Crystal record: TiMoRh3Co3 (P-4m2)

TiMoRh3Co3 was modelled from TiMoRu3Co3 (P-4m2; itself made from TaCo3 by substitution) by replacing Ru by Rh.

Method
Structure relaxed by PBEsol in the program VASP. Also run on that structure: revTPSS (VASP). Relaxed separately: the machine-learned potential MACE-MPA-0.

Computing times, on virtual CPUs of a shared server
Method | k-points | One run
PBEsol (VASP) | 10×10×5 | 2.6 min on 1 CPU
revTPSS (VASP) | 10×10×5 | 5.8 min on 2 CPUs
MACE-MPA-0 | n/a | under 1 s on 1 CPU
One run is the wall time to compute the 8-atom cell from scratch, at fixed geometry with those k-points, plus any analysis of its bands, orbitals and charges, which differs between methods.

The density of states is a broadened average over interpolated bands, and can be 20% or more from the value at the Fermi level itself. The properties listed below are for a state with no moment on Co.

Properties
Formation energy (eV/atom): PBEsol gives −0.288, MACE-MPA-0 gives −0.263
Volume per atom (Å³): PBEsol gives 12.47, MACE-MPA-0 gives 13.21
Bulk modulus (GPa): MACE-MPA-0 gives 233
Density of states at E_F (states/eV per atom): PBEsol gives 0.79, revTPSS gives 0.69

It has no band gap in PBEsol, and the states at the Fermi level are mainly Co d and Rh d.

Stability
At 0 K, MACE-MPA-0 finds no imaginary vibration in a supercell of 32 atoms.

Structure
The crystal is tetragonal (P-4m2). Its primitive cell in extended XYZ format, in Å:
8
Lattice="3.6851 0 0 0 3.6851 0 0 0 7.3452" pbc="T T T"
Ti 0 0 0
Co 1.843 1.843 0
Co 1.843 0 1.839
Co 0 1.843 5.507
Mo 0 0 3.673
Rh 0 1.843 1.783
Rh 1.843 1.843 3.673
Rh 1.843 0 5.562